Relaxed structures from a DFT study of Fe on Hf's site in HfO2 (P21/c)

They can include metastable forms, forms that only their symmetry keeps from distorting, and reference structures, such as a clean host or a free molecule. Many lattices were held, and may come from another functional.

A supercell with the defect (1 Fe, 23 Hf and 48 O atoms, charge -1, net moment 5 μB), relaxed in r2SCAN:
72
Lattice="5.95 -5.1583 -5.2013 5.95 5.1583 -5.2013 9.3195 0 5.1823" pbc="T T T"
Fe 12.888 0.208 -8.853
O 11.217 1.314 -7.913
O 11.699 -1.361 -7.68
O 13.529 0.849 -6.991
O 8.428 0.862 -6.988
Hf 10.175 -0.214 -6.745
Hf 15.228 -0.216 -6.743
Hf 7.264 -2.818 -6.273
Hf 7.265 2.383 -6.275
O 8.981 -1.724 -6.009
O 14.079 -1.73 -6.02
O 8.996 3.431 -6.019
O 10.794 1.245 -5.319
O 15.88 1.252 -5.326
O 11.286 -1.256 -5.091
O 6.201 -1.235 -5.093
O 16.379 -1.249 -5.101
O 6.207 3.949 -5.084
O 7.973 -3.457 -4.39
O 8.005 1.725 -4.39
O 13.095 1.715 -4.407
Hf 9.692 -2.38 -4.134
Hf 14.817 -2.365 -4.133
Hf 9.719 2.806 -4.126
Hf 14.807 2.799 -4.135
Hf 6.835 0.219 -3.69
Hf 11.921 0.213 -3.697
Hf 17.013 0.221 -3.691
O 8.555 -0.857 -3.418
O 13.644 -0.86 -3.425
O 18.716 -0.864 -3.427
O 8.563 4.301 -3.416
O 10.361 -3.831 -2.725
O 5.276 1.316 -2.722
O 10.362 1.331 -2.725
O 15.443 1.335 -2.727
O 5.785 -1.338 -2.499
O 10.854 -1.33 -2.499
O 15.938 -1.334 -2.502
O 10.866 3.828 -2.501
O 12.661 -4.299 -1.806
O 2.498 0.853 -1.798
O 7.576 0.857 -1.795
O 12.668 0.867 -1.81
Hf 4.212 -0.225 -1.532
Hf 9.293 -0.216 -1.53
Hf 14.382 -0.218 -1.529
Hf 6.407 -2.822 -1.116
Hf 11.501 -2.796 -1.093
Hf 6.401 2.368 -1.093
Hf 11.513 2.371 -1.088
O 8.128 -1.725 -0.828
O 13.2 -1.703 -0.826
O 13.223 3.456 -0.822
O 14.966 -3.842 -0.201
O 4.842 1.247 -0.121
O 9.944 1.252 -0.133
O 15.024 1.263 -0.132
O 5.344 -1.251 0.099
O 10.426 -1.247 0.097
O 12.231 -3.439 0.795
O 7.148 1.719 0.806
O 12.257 1.724 0.789
Hf 13.99 -2.411 1.061
Hf 13.991 2.839 1.069
Hf 5.982 0.214 1.51
Hf 11.099 0.215 1.493
O 7.698 -0.859 1.778
O 12.801 -0.876 1.768
O 9.523 1.319 2.449
O 10.006 -1.327 2.692
Hf 8.456 -0.197 3.685

A supercell with the defect (1 Fe, 47 Hf and 96 O atoms, charge -1, net moment 5 μB), relaxed in r2SCAN:
144
Lattice="-4.2297 10.3166 -5.1886 -4.2297 -10.3166 -5.1886 -6.8102 0 10.3962" pbc="T T T"
Fe -7.476 0.208 -8.829
O -8.657 -1.362 -7.659
O -6.836 -4.303 -6.972
O -6.835 0.846 -6.959
Hf -10.171 -0.209 -6.727
Hf -8.004 -2.791 -6.274
Hf -8 2.341 -6.293
O -6.278 -1.735 -5.996
O -6.278 3.43 -6.007
O -4.536 -9.008 -5.36
O -4.479 -3.907 -5.297
O -9.567 1.252 -5.29
O -4.475 1.25 -5.299
O -4.474 6.413 -5.297
O -9.065 -1.247 -5.069
O -7.266 -3.434 -4.364
O -7.267 1.722 -4.376
O -7.255 6.889 -4.368
Hf -5.513 -7.566 -4.105
Hf -10.633 -2.363 -4.109
Hf -5.547 -2.365 -4.105
Hf -5.551 2.789 -4.113
Hf -5.51 7.992 -4.099
Hf -8.417 -4.951 -3.666
Hf -3.346 -4.943 -3.674
Hf -8.432 0.218 -3.669
Hf -3.339 0.212 -3.67
Hf -8.424 5.383 -3.673
Hf -3.343 5.375 -3.674
O -6.704 -6.025 -3.4
O -11.798 -0.858 -3.397
O -6.712 -0.853 -3.401
O -6.714 4.299 -3.404
O -4.91 -8.997 -2.696
O -9.994 -3.831 -2.696
O -4.905 -3.83 -2.699
O -9.997 1.331 -2.694
O -4.914 1.326 -2.704
O -4.908 6.473 -2.707
O -4.402 -6.49 -2.485
O -9.5 -1.331 -2.475
O -4.412 -1.331 -2.478
O -9.503 3.829 -2.473
O -4.413 3.824 -2.484
O -7.694 -4.308 -1.77
O -2.606 -4.302 -1.778
O -12.782 0.853 -1.777
O -7.7 0.855 -1.772
O -2.617 0.851 -1.781
O -7.696 6.01 -1.774
Hf -5.97 -5.379 -1.516
Hf -11.069 -0.217 -1.504
Hf -5.977 -0.214 -1.509
Hf -5.973 4.944 -1.514
Hf -8.865 -2.798 -1.069
Hf -3.757 -2.79 -1.064
Hf -8.867 2.366 -1.065
Hf -3.766 2.364 -1.073
Hf -8.853 7.524 -1.068
O -7.143 -6.879 -0.802
O -12.223 -1.731 -0.802
O -7.144 -1.727 -0.806
O -2.048 -1.713 -0.807
O -7.146 3.435 -0.805
O -2.065 3.446 -0.81
O -7.138 8.594 -0.807
O -10.426 -3.912 -0.097
O -5.334 -3.904 -0.104
O -10.43 1.245 -0.096
O -5.343 1.252 -0.104
O -10.427 6.405 -0.096
O -5.335 6.408 -0.107
O -9.933 -6.408 0.123
O -4.842 -6.403 0.113
O -9.928 -1.251 0.122
O -4.846 -1.247 0.117
O -9.941 3.902 0.126
O -4.847 3.91 0.115
O -8.123 -8.592 0.819
O -13.217 -3.433 0.833
O -8.127 -3.438 0.826
O -13.249 1.703 0.836
O -8.129 1.724 0.825
O -3.045 1.729 0.819
O -8.126 6.88 0.823
Hf -6.401 -7.519 1.084
Hf -11.509 -2.352 1.099
Hf -6.407 -2.367 1.087
Hf -11.534 2.775 1.095
Hf -6.409 2.796 1.087
Hf -9.297 -4.946 1.533
Hf -9.297 0.214 1.529
Hf -4.199 0.218 1.524
Hf -9.302 5.373 1.532
O -7.576 -6.017 1.798
O -12.658 -0.852 1.801
O -7.573 -0.855 1.79
O -2.496 -0.857 1.785
O -12.664 4.308 1.8
O -7.578 4.305 1.792
O -10.858 -3.827 2.502
O -5.767 -3.83 2.494
O -10.855 1.329 2.501
O -5.772 1.33 2.492
O -10.863 6.494 2.502
O -10.367 -6.494 2.722
O -10.357 -1.329 2.719
O -5.276 -1.331 2.714
O -10.368 3.828 2.723
O -5.275 3.827 2.713
O -10.357 8.991 2.716
O -8.56 -4.306 3.426
O -8.556 0.855 3.421
O -3.465 0.855 3.411
O -8.565 6.017 3.424
Hf -11.931 -5.381 3.697
Hf -6.842 -5.382 3.692
Hf -11.948 -0.216 3.68
Hf -6.837 -0.217 3.683
Hf -11.927 4.945 3.695
Hf -6.844 4.948 3.684
Hf -9.739 -7.98 4.141
Hf -9.728 -2.792 4.127
Hf -9.726 2.363 4.125
Hf -4.627 2.36 4.115
Hf -9.732 7.546 4.139
O -8.012 -6.889 4.399
O -8.003 -1.725 4.389
O -8.003 3.433 4.388
O -6.194 1.249 5.083
O -10.79 -6.397 5.318
O -10.791 -1.252 5.32
O -5.703 -1.251 5.309
O -10.792 3.91 5.317
O -10.786 9.1 5.321
O -8.989 -3.432 6.02
O -8.986 1.724 6.017
Hf -7.271 -2.358 6.287
Hf -7.265 2.794 6.283
Hf -5.057 0.216 6.711
O -8.43 -0.853 6.989
O -8.432 4.302 6.986
O -6.619 1.322 7.669
Hf -7.682 -0.2 8.904

A supercell with the defect (1 Fe, 23 Hf and 48 O atoms, charge -1, net moment 5 μB), relaxed in HSE06:
72
Lattice="5.9533 -5.1465 -5.1997 5.9533 5.1465 -5.1997 9.3196 0 5.1751" pbc="T T T"
Fe 12.896 0.2 -8.831
O 11.236 1.303 -7.917
O 11.696 -1.357 -7.674
O 8.439 0.874 -6.998
O 13.545 0.859 -7.002
Hf 10.174 -0.215 -6.743
Hf 15.235 -0.218 -6.741
Hf 7.265 -2.814 -6.269
Hf 7.268 2.379 -6.27
O 8.974 -1.709 -5.993
O 14.073 -1.713 -6.004
O 8.99 3.435 -6.003
O 10.804 1.242 -5.322
O 15.891 1.25 -5.327
O 11.278 -1.257 -5.087
O 6.194 -1.231 -5.089
O 16.376 -1.248 -5.1
O 6.201 3.945 -5.077
O 7.977 -3.465 -4.402
O 8.015 1.707 -4.402
O 13.105 1.697 -4.421
Hf 9.686 -2.379 -4.135
Hf 14.818 -2.361 -4.136
Hf 9.72 2.798 -4.127
Hf 14.807 2.792 -4.137
Hf 6.837 0.218 -3.687
Hf 11.924 0.211 -3.696
Hf 17.018 0.221 -3.69
O 8.546 -0.869 -3.403
O 13.637 -0.872 -3.412
O 18.711 -0.875 -3.416
O 8.559 4.274 -3.399
O 10.369 -3.826 -2.727
O 5.283 1.311 -2.722
O 10.371 1.324 -2.728
O 15.453 1.329 -2.73
O 5.777 -1.335 -2.496
O 10.846 -1.327 -2.498
O 15.932 -1.329 -2.504
O 10.862 3.819 -2.499
O 12.668 -4.277 -1.822
O 2.505 0.863 -1.811
O 7.584 0.868 -1.808
O 12.678 0.878 -1.827
Hf 4.209 -0.226 -1.533
Hf 9.292 -0.216 -1.533
Hf 14.381 -0.217 -1.533
Hf 6.41 -2.816 -1.115
Hf 11.503 -2.789 -1.094
Hf 6.402 2.361 -1.09
Hf 11.517 2.364 -1.089
O 8.119 -1.709 -0.815
O 13.19 -1.683 -0.814
O 13.216 3.461 -0.811
O 14.963 -3.821 -0.22
O 4.848 1.244 -0.123
O 9.953 1.251 -0.139
O 15.032 1.265 -0.137
O 5.335 -1.251 0.101
O 10.417 -1.247 0.097
O 12.239 -3.444 0.778
O 7.156 1.7 0.79
O 12.266 1.707 0.771
Hf 13.989 -2.406 1.052
Hf 13.99 2.832 1.062
Hf 5.981 0.213 1.509
Hf 11.1 0.214 1.49
O 7.688 -0.87 1.789
O 12.792 -0.887 1.777
O 9.531 1.313 2.44
O 9.997 -1.323 2.69
Hf 8.451 -0.195 3.678

A supercell with the defect (1 Fe, 23 Hf and 48 O atoms, charge -1, net moment 5 μB), relaxed in PBEsol:
72
Lattice="5.9388 -5.1564 -5.1834 5.9388 5.1564 -5.1834 9.2859 0 5.1461" pbc="T T T"
Fe 12.859 0.226 -8.842
O 11.178 1.32 -7.873
O 11.672 -1.366 -7.662
O 13.483 0.829 -6.954
O 8.4 0.841 -6.947
Hf 10.158 -0.219 -6.726
Hf 15.191 -0.221 -6.728
Hf 7.244 -2.82 -6.25
Hf 7.242 2.375 -6.251
O 14.052 -1.751 -6.025
O 8.969 -1.741 -6.006
O 8.983 3.411 -6.017
O 10.759 1.242 -5.293
O 15.831 1.248 -5.309
O 11.264 -1.252 -5.087
O 6.194 -1.238 -5.083
O 16.338 -1.246 -5.105
O 6.197 3.94 -5.077
O 7.95 -3.433 -4.36
O 7.975 1.742 -4.36
O 13.05 1.734 -4.383
Hf 9.678 -2.37 -4.124
Hf 14.781 -2.36 -4.131
Hf 9.698 2.81 -4.118
Hf 14.772 2.803 -4.133
Hf 6.812 0.222 -3.678
Hf 11.884 0.22 -3.69
Hf 16.96 0.226 -3.691
O 8.541 -0.838 -3.427
O 13.616 -0.839 -3.442
O 18.669 -0.848 -3.449
O 8.545 4.321 -3.43
O 10.327 -3.827 -2.713
O 5.255 1.315 -2.705
O 10.327 1.334 -2.711
O 15.392 1.337 -2.72
O 5.775 -1.339 -2.502
O 10.83 -1.333 -2.508
O 15.899 -1.336 -2.517
O 10.838 3.825 -2.51
O 12.617 -4.319 -1.792
O 2.483 0.835 -1.775
O 7.544 0.837 -1.777
O 12.621 0.845 -1.797
Hf 4.205 -0.231 -1.529
Hf 9.27 -0.222 -1.533
Hf 14.344 -0.224 -1.539
Hf 6.381 -2.826 -1.115
Hf 11.461 -2.802 -1.1
Hf 6.375 2.361 -1.095
Hf 11.47 2.365 -1.094
O 13.174 -1.728 -0.854
O 13.19 3.434 -0.851
O 8.112 -1.744 -0.849
O 14.926 -3.857 -0.195
O 4.82 1.244 -0.116
O 9.905 1.248 -0.131
O 14.971 1.254 -0.138
O 5.332 -1.248 0.085
O 10.401 -1.245 0.076
O 12.183 -3.418 0.794
O 7.113 1.739 0.813
O 12.208 1.741 0.787
Hf 13.95 -2.404 1.042
Hf 13.95 2.84 1.047
Hf 5.954 0.219 1.498
Hf 11.056 0.22 1.476
O 12.767 -0.858 1.728
O 7.68 -0.839 1.744
O 9.482 1.322 2.441
O 9.978 -1.329 2.658
Hf 8.43 -0.206 3.657
